Relaxed structures: Sn3GeSi8

A uniaxial stress strained Sn3GeSi8 along [010]. Positive strain is tensile. Indices refer to the conventional cell of the ordered crystal (Cm). The atoms and the rest of the lattice relaxed, so that the only stress is the imposed one.

Sn3GeSi8 (Cm), -2% uniaxial strain along [010], relaxed in PBEsol (VASP):
{"group": "Cm", "cell": {"a": 15.052, "b": 3.95, "c": 9.717, "beta": 105.82}, "sites": [["Ge", "2a", 0.3003, 0, 0.0349], ["Si", "2a", 0.0901, 0, 0.257], ["Si", "2a", 0.1386, 0.5, 0.7153], ["Si", "2a", 0.2074, 0.5, 0.9632], ["Si", "2a", 0.2437, 0, 0.4033], ["Si", "2a", 0.3681, 0, 0.2915], ["Si", "2a", 0.4077, 0.5, 0.772], ["Si", "2a", 0.4167, 0, 0.9072], ["Si", "2a", 0.4614, 0.5, 0.3589], ["Sn", "2a", 0.0316, 0, 0.6365], ["Sn", "2a", 0.0761, 0.5, 0.0882], ["Sn", "2a", 0.2582, 0.5, 0.5719]]}

Sn3GeSi8 (Cm), -1% uniaxial strain along [010], relaxed in PBEsol (VASP):
{"group": "Cm", "cell": {"a": 15.028, "b": 3.991, "c": 9.697, "beta": 105.89}, "sites": [["Ge", "2a", 0.3, 0, 0.0345], ["Si", "2a", 0.09, 0, 0.2563], ["Si", "2a", 0.1382, 0.5, 0.7149], ["Si", "2a", 0.2077, 0.5, 0.9635], ["Si", "2a", 0.2438, 0, 0.4039], ["Si", "2a", 0.3683, 0, 0.2917], ["Si", "2a", 0.4078, 0.5, 0.7726], ["Si", "2a", 0.4167, 0, 0.9067], ["Si", "2a", 0.4612, 0.5, 0.3587], ["Sn", "2a", 0.032, 0, 0.637], ["Sn", "2a", 0.0763, 0.5, 0.0889], ["Sn", "2a", 0.2581, 0.5, 0.5713]]}

Sn3GeSi8 (Cm), +1% uniaxial strain along [010], relaxed in PBEsol (VASP):
{"group": "Cm", "cell": {"a": 14.974, "b": 4.071, "c": 9.656, "beta": 106.06}, "sites": [["Ge", "2a", 0.2993, 0, 0.0337], ["Si", "2a", 0.0898, 0, 0.255], ["Si", "2a", 0.1374, 0.5, 0.7143], ["Si", "2a", 0.2083, 0.5, 0.964], ["Si", "2a", 0.244, 0, 0.4052], ["Si", "2a", 0.3688, 0, 0.2922], ["Si", "2a", 0.408, 0.5, 0.7738], ["Si", "2a", 0.4164, 0, 0.9055], ["Si", "2a", 0.4607, 0.5, 0.3582], ["Sn", "2a", 0.0328, 0, 0.638], ["Sn", "2a", 0.0765, 0.5, 0.0902], ["Sn", "2a", 0.2579, 0.5, 0.57]]}

Sn3GeSi8 (Cm), +2% uniaxial strain along [010], relaxed in PBEsol (VASP):
{"group": "Cm", "cell": {"a": 14.944, "b": 4.112, "c": 9.635, "beta": 106.16}, "sites": [["Ge", "2a", 0.299, 0, 0.0331], ["Si", "2a", 0.0896, 0, 0.2544], ["Si", "2a", 0.137, 0.5, 0.7137], ["Si", "2a", 0.2086, 0.5, 0.9641], ["Si", "2a", 0.2442, 0, 0.4059], ["Si", "2a", 0.369, 0, 0.2923], ["Si", "2a", 0.4082, 0.5, 0.7747], ["Si", "2a", 0.4163, 0, 0.905], ["Si", "2a", 0.4603, 0.5, 0.3579], ["Sn", "2a", 0.0332, 0, 0.6384], ["Sn", "2a", 0.0768, 0.5, 0.091], ["Sn", "2a", 0.2579, 0.5, 0.5694]]}

Sn3GeSi8 (Cm), +2% uniaxial strain along [010], other dimensions held, relaxed in PBEsol (VASP):
{"group": "Cm", "cell": {"a": 15.004, "b": 4.112, "c": 9.67, "beta": 105.9}, "sites": [["Ge", "2a", 0.299, 0, 0.0333], ["Si", "2a", 0.0897, 0, 0.2545], ["Si", "2a", 0.1371, 0.5, 0.7141], ["Si", "2a", 0.2085, 0.5, 0.9639], ["Si", "2a", 0.2439, 0, 0.4058], ["Si", "2a", 0.3688, 0, 0.2921], ["Si", "2a", 0.4081, 0.5, 0.7742], ["Si", "2a", 0.4165, 0, 0.9052], ["Si", "2a", 0.4604, 0.5, 0.358], ["Sn", "2a", 0.0333, 0, 0.6381], ["Sn", "2a", 0.0765, 0.5, 0.0907], ["Sn", "2a", 0.2581, 0.5, 0.5698]]}
